Relaxed structures: Si2GeSn

Films of Si2GeSn with (11-20) faces were cut to different thicknesses. Hydrogen caps every broken bond. The in-plane lattice was held at the bulk's, and all atoms relaxed.

The (11-20) surface of Si2GeSn (R3m), 4.1 Å film, hydrogen-capped, relaxed in PBEsol:
16
Lattice="7.1018 0 0 -2.3251 6.6432 0 0 0 17.8091" pbc="T T F"
H 1.956 3.422 6.433
H 2.965 0.721 6.641
H 6.653 0.474 6.747
H 5.134 3.636 6.741
Sn 1.193 4.116 7.819
Ge 3.667 0.07 7.859
Si 5.909 0.877 7.994
Si 5.87 3.236 7.994
Si 4.746 4.199 9.815
Si 4.708 6.557 9.815
Ge 2.505 3.392 9.95
Sn 2.355 0.794 9.99
H 6.297 0.314 11.068
H 5.491 3.796 11.062
H 1.803 4.042 11.168
H 3.118 0.1 11.376

The (11-20) surface of Si2GeSn (R3m), 4.1 Å film, hydrogen-capped, relaxed in r2SCAN:
16
Lattice="7.1158 -0.0026 0 -2.3321 6.6631 0 0 0 17.8091" pbc="T T F"
H 1.949 3.445 6.431
H 2.983 0.706 6.649
H 6.657 0.48 6.756
H 5.15 3.639 6.751
Sn 1.193 4.129 7.816
Ge 3.678 0.067 7.86
Si 5.919 0.878 7.993
Si 5.879 3.242 7.994
Si 4.753 4.21 9.816
Si 4.713 6.574 9.815
Ge 2.512 3.399 9.949
Sn 2.359 0.797 9.993
H 6.316 0.307 11.058
H 5.49 3.812 11.053
H 1.817 4.037 11.16
H 3.115 0.114 11.378

The (11-20) surface of Si2GeSn (R3m), 6.1 Å film, hydrogen-capped, relaxed in PBEsol:
20
Lattice="7.1018 0 0 -2.3251 6.6432 0 0 0 19.8409" pbc="T T F"
H 1.891 3.363 6.398
H 3.043 0.75 6.558
H 6.717 0.513 6.813
H 5.077 3.611 6.812
Ge 3.691 0.067 7.79
Sn 1.167 4.119 7.775
Si 5.928 0.872 8.049
Si 5.845 3.245 8.059
Sn 2.373 0.804 9.92
Ge 2.47 3.405 9.92
Si 4.741 4.181 9.92
Si 4.694 6.578 9.92
Si 5.928 0.872 11.792
Si 5.845 3.245 11.782
Ge 3.691 0.067 12.051
Sn 1.167 4.119 12.066
H 6.717 0.513 13.027
H 5.077 3.611 13.028
H 3.043 0.75 13.282
H 1.891 3.363 13.443

The (11-20) surface of Si2GeSn (R3m), 6.1 Å film, hydrogen-capped, relaxed in r2SCAN:
20
Lattice="7.1158 -0.0026 0 -2.3321 6.6631 0 0 0 19.8409" pbc="T T F"
H 1.885 3.391 6.394
H 3.062 0.733 6.562
H 6.72 0.514 6.82
H 5.093 3.616 6.818
Ge 3.7 0.065 7.79
Sn 1.168 4.133 7.772
Si 5.939 0.873 8.044
Si 5.854 3.251 8.053
Sn 2.376 0.808 9.92
Ge 2.475 3.411 9.92
Si 4.747 4.189 9.92
Si 4.698 6.595 9.92
Si 5.939 0.873 11.797
Si 5.854 3.251 11.788
Ge 3.7 0.065 12.051
Sn 1.168 4.133 12.068
H 6.72 0.514 13.021
H 5.093 3.616 13.022
H 3.062 0.733 13.278
H 1.885 3.391 13.447

The (11-20) surface of Si2GeSn (R3m), 8.1 Å film, hydrogen-capped, relaxed in PBEsol:
24
Lattice="7.1018 0 0 -2.3251 6.6432 0 0 0 21.8726" pbc="T T F"
H 1.847 3.36 6.327
H 3.081 0.765 6.514
H 6.746 0.513 6.878
H 5.055 3.605 6.873
Sn 1.173 4.12 7.728
Ge 3.691 0.067 7.757
Si 5.922 0.869 8.093
Si 5.859 3.246 8.1
Sn 2.352 0.805 9.876
Ge 2.49 3.395 9.861
Si 4.76 4.171 9.974
Si 4.671 6.582 9.981
Si 5.923 0.85 11.899
Si 5.833 3.261 11.892
Ge 3.652 0.074 12.012
Sn 1.189 4.126 11.997
Si 4.76 4.191 13.78
Si 4.697 6.568 13.773
Sn 2.335 0.799 14.145
Ge 2.528 3.388 14.115
H 6.217 0.283 14.999
H 5.583 3.835 14.994
H 1.918 4.087 15.358
H 3.009 0.038 15.546

The (11-20) surface of Si2GeSn (R3m), 8.1 Å film, hydrogen-capped, relaxed in r2SCAN:
24
Lattice="7.1158 -0.0026 0 -2.3321 6.6631 0 0 0 21.8726" pbc="T T F"
H 1.841 3.39 6.321
H 3.098 0.748 6.519
H 6.748 0.513 6.881
H 5.071 3.61 6.875
Sn 1.174 4.134 7.723
Ge 3.701 0.064 7.756
Si 5.934 0.87 8.085
Si 5.867 3.253 8.091
Sn 2.357 0.809 9.876
Ge 2.494 3.402 9.858
Si 4.766 4.179 9.969
Si 4.676 6.601 9.977
Si 5.932 0.847 11.903
Si 5.842 3.269 11.895
Ge 3.66 0.07 12.014
Sn 1.191 4.141 11.997
Si 4.768 4.201 13.788
Si 4.701 6.584 13.782
Sn 2.34 0.803 14.15
Ge 2.535 3.395 14.116
H 6.238 0.278 14.998
H 5.582 3.844 14.992
H 1.932 4.079 15.354
H 3.008 0.058 15.552

The (11-20) surface of Si2GeSn (R3m), 10.2 Å film, hydrogen-capped, relaxed in PBEsol:
28
Lattice="7.1018 0 0 -2.3251 6.6432 0 0 0 23.9044" pbc="T T F"
H 1.803 3.345 6.292
H 3.131 0.774 6.466
H 6.781 0.524 6.929
H 5.027 3.598 6.927
Ge 3.704 0.067 7.722
Sn 1.165 4.122 7.701
Si 5.928 0.868 8.126
Si 5.858 3.248 8.139
Sn 2.357 0.807 9.832
Ge 2.484 3.394 9.83
Si 4.751 4.17 10.014
Si 4.68 6.584 10.019
Ge 3.669 0.063 11.952
Si 5.941 0.841 11.952
Si 5.805 3.267 11.952
Sn 1.164 4.128 11.952
Si 4.751 4.17 13.891
Si 4.68 6.584 13.886
Sn 2.357 0.807 14.072
Ge 2.484 3.394 14.075
Si 5.928 0.868 15.778
Si 5.858 3.248 15.766
Ge 3.704 0.067 16.182
Sn 1.165 4.122 16.203
H 6.781 0.524 16.976
H 5.027 3.598 16.978
H 3.131 0.774 17.438
H 1.803 3.345 17.612

The (11-20) surface of Si2GeSn (R3m), 10.2 Å film, hydrogen-capped, relaxed in r2SCAN:
28
Lattice="7.1158 -0.0026 0 -2.3321 6.6631 0 0 0 23.9044" pbc="T T F"
H 1.801 3.375 6.287
H 3.147 0.755 6.47
H 6.782 0.524 6.926
H 5.045 3.605 6.923
Ge 3.714 0.064 7.72
Sn 1.167 4.136 7.696
Si 5.939 0.869 8.114
Si 5.866 3.255 8.125
Sn 2.362 0.811 9.83
Ge 2.488 3.4 9.826
Si 4.757 4.178 10.005
Si 4.684 6.602 10.011
Ge 3.675 0.06 11.952
Si 5.948 0.839 11.952
Si 5.816 3.277 11.952
Sn 1.169 4.142 11.952
Si 4.757 4.178 13.899
Si 4.684 6.602 13.894
Sn 2.362 0.811 14.074
Ge 2.488 3.4 14.078
Si 5.939 0.869 15.79
Si 5.866 3.255 15.779
Ge 3.714 0.064 16.185
Sn 1.167 4.136 16.208
H 6.782 0.524 16.979
H 5.045 3.605 16.981
H 3.147 0.755 17.435
H 1.801 3.375 17.618
